Relaxed structures: C6H6AlIO2

In C6H6AlIO2, every Al atom was replaced by Ga, In or Tl. Each began in the structure of C6H6AlIO2, and the atoms and the lattice relaxed within its symmetry.

C6H6AlIO2 (P-1), relaxed in HSE06+D3 (VASP):
{"group": "P-1", "cell": {"a": 5.278, "b": 7.699, "c": 10.237, "alpha": 105.7, "beta": 91.28, "gamma": 93.82}, "sites": [["Al", "2i", 0.4705, 0.2375, 0.4231], ["C", "2i", 0.2728, 0.2969, 0.6971], ["C", "2i", 0.3093, 0.4365, 0.635], ["C", "2i", 0.3337, 0.4378, 0.217], ["C", "2i", 0.3587, 0.581, 0.1582], ["C", "2i", 0.4452, 0.2855, 0.798], ["C", "2i", 0.4913, 0.4257, 0.3249], ["H", "2i", 0.0503, 0.1124, 0.4044], ["H", "2i", 0.1108, 0.1993, 0.6671], ["H", "2i", 0.1627, 0.4484, 0.5618], ["H", "2i", 0.2283, 0.5873, 0.0767], ["H", "2i", 0.2435, 0.9075, 0.4737], ["H", "2i", 0.4245, 0.1756, 0.8451], ["I", "2i", 0.0596, 0.2279, 0.1208], ["O", "2i", 0.224, 0.074, 0.3942], ["O", "2i", 0.2428, 0.8209, 0.5293]]}

C6H6GaIO2 (P-1), relaxed in rVV10 (our DFT code):
{"group": "P-1", "cell": {"a": 5.119, "b": 8.053, "c": 9.958, "alpha": 77.48, "beta": 87.84, "gamma": 81.3}, "sites": [["C", "2i", 0.3006, 0.719, 0.7117], ["C", "2i", 0.304, 0.5728, 0.6567], ["C", "2i", 0.3178, 0.422, 0.1498], ["C", "2i", 0.3218, 0.5687, 0.2029], ["C", "2i", 0.4934, 0.7226, 0.8063], ["C", "2i", 0.495, 0.4255, 0.6978], ["Ga", "2i", 0.4811, 0.2284, 0.6142], ["H", "2i", 0.0854, 0.9048, 0.3937], ["H", "2i", 0.1465, 0.8286, 0.681], ["H", "2i", 0.1491, 0.5726, 0.5841], ["H", "2i", 0.1717, 0.4192, 0.0739], ["H", "2i", 0.2302, 0.111, 0.4754], ["H", "2i", 0.498, 0.8369, 0.8475], ["I", "2i", 0.0504, 0.7921, 0.1104], ["O", "2i", 0.1839, 0.1966, 0.5353], ["O", "2i", 0.2555, 0.9523, 0.3837]]}

C6H6GaIO2 (P-1), relaxed in r2SCAN+D3(BJ) (our DFT code):
{"group": "P-1", "cell": {"a": 5.157, "b": 7.932, "c": 10.067, "alpha": 76.34, "beta": 88.69, "gamma": 82.79}, "sites": [["C", "2i", 0.2885, 0.7149, 0.7039], ["C", "2i", 0.3028, 0.5693, 0.6481], ["C", "2i", 0.3299, 0.5656, 0.2091], ["C", "2i", 0.3358, 0.419, 0.1552], ["C", "2i", 0.4734, 0.7219, 0.8], ["C", "2i", 0.4961, 0.4254, 0.6896], ["Ga", "2i", 0.4935, 0.2297, 0.6056], ["H", "2i", 0.0812, 0.9, 0.3982], ["H", "2i", 0.1329, 0.8211, 0.6725], ["H", "2i", 0.1531, 0.5653, 0.5751], ["H", "2i", 0.196, 0.4147, 0.078], ["H", "2i", 0.235, 0.1055, 0.4783], ["H", "2i", 0.469, 0.8357, 0.8422], ["I", "2i", 0.0603, 0.7846, 0.1166], ["O", "2i", 0.1983, 0.1915, 0.5353], ["O", "2i", 0.2506, 0.9462, 0.39]]}

C6H6TlIO2 (P-1), held on the lattice of C6H6AlIO2, relaxed in HSE06+D3 (VASP):
{"group": "P-1", "cell": {"a": 5.272, "b": 7.717, "c": 10.197, "alpha": 105.58, "beta": 90.92, "gamma": 94.16}, "sites": [["C", "2i", 0.3046, 0.5911, 0.1281], ["C", "2i", 0.3057, 0.3958, 0.6823], ["C", "2i", 0.3178, 0.2569, 0.7446], ["C", "2i", 0.3207, 0.4513, 0.1883], ["C", "2i", 0.4844, 0.7377, 0.1632], ["C", "2i", 0.4892, 0.5415, 0.7141], ["H", "2i", 0.0999, 0.1013, 0.4126], ["H", "2i", 0.1466, 0.3885, 0.6115], ["H", "2i", 0.1563, 0.5868, 0.0527], ["H", "2i", 0.1707, 0.1464, 0.7196], ["H", "2i", 0.2099, 0.8868, 0.4643], ["H", "2i", 0.4682, 0.8463, 0.1156], ["I", "2i", 0.0724, 0.2182, 0.1173], ["O", "2i", 0.1519, 0.7993, 0.5162], ["O", "2i", 0.2578, 0.0401, 0.3865], ["Tl", "2i", 0.4708, 0.7529, 0.6174]]}

C6H6TlIO2 (P-1), held on the lattice of C6H6AlIO2, relaxed in rVV10 (our DFT code):
{"group": "P-1", "cell": {"a": 5.236, "b": 7.764, "c": 10.008, "alpha": 74.45, "beta": 89.46, "gamma": 84.85}, "sites": [["C", "2i", 0.2864, 0.4059, 0.1259], ["C", "2i", 0.3089, 0.5441, 0.1884], ["C", "2i", 0.3094, 0.6154, 0.6881], ["C", "2i", 0.3273, 0.7526, 0.7533], ["C", "2i", 0.4678, 0.2569, 0.1563], ["C", "2i", 0.4941, 0.4673, 0.7163], ["H", "2i", 0.1048, 0.9042, 0.4059], ["H", "2i", 0.1317, 0.4121, 0.0528], ["H", "2i", 0.1457, 0.6256, 0.6183], ["H", "2i", 0.1793, 0.8651, 0.7316], ["H", "2i", 0.206, 0.1185, 0.4566], ["H", "2i", 0.4464, 0.1495, 0.1071], ["I", "2i", 0.0579, 0.7862, 0.119], ["O", "2i", 0.1373, 0.2073, 0.5095], ["O", "2i", 0.2611, 0.9689, 0.3741], ["Tl", "2i", 0.4569, 0.2529, 0.6171]]}

C6H6TlIO2 (P-1), held on the lattice of C6H6AlIO2, relaxed in r2SCAN+D3(BJ) (our DFT code):
{"group": "P-1", "cell": {"a": 5.233, "b": 7.695, "c": 10.042, "alpha": 74.18, "beta": 89.53, "gamma": 85.11}, "sites": [["C", "2i", 0.2948, 0.4049, 0.1283], ["C", "2i", 0.3078, 0.6149, 0.6844], ["C", "2i", 0.3144, 0.5433, 0.1906], ["C", "2i", 0.3231, 0.7527, 0.7486], ["C", "2i", 0.4755, 0.2561, 0.1602], ["C", "2i", 0.492, 0.4669, 0.7132], ["H", "2i", 0.1075, 0.9021, 0.4098], ["H", "2i", 0.1432, 0.4116, 0.0544], ["H", "2i", 0.1466, 0.6245, 0.6144], ["H", "2i", 0.1762, 0.8653, 0.7256], ["H", "2i", 0.2102, 0.1153, 0.4632], ["H", "2i", 0.4566, 0.1482, 0.1116], ["I", "2i", 0.0645, 0.7826, 0.1217], ["O", "2i", 0.1444, 0.2036, 0.515], ["O", "2i", 0.2665, 0.9636, 0.3832], ["Tl", "2i", 0.4619, 0.2534, 0.6162]]}
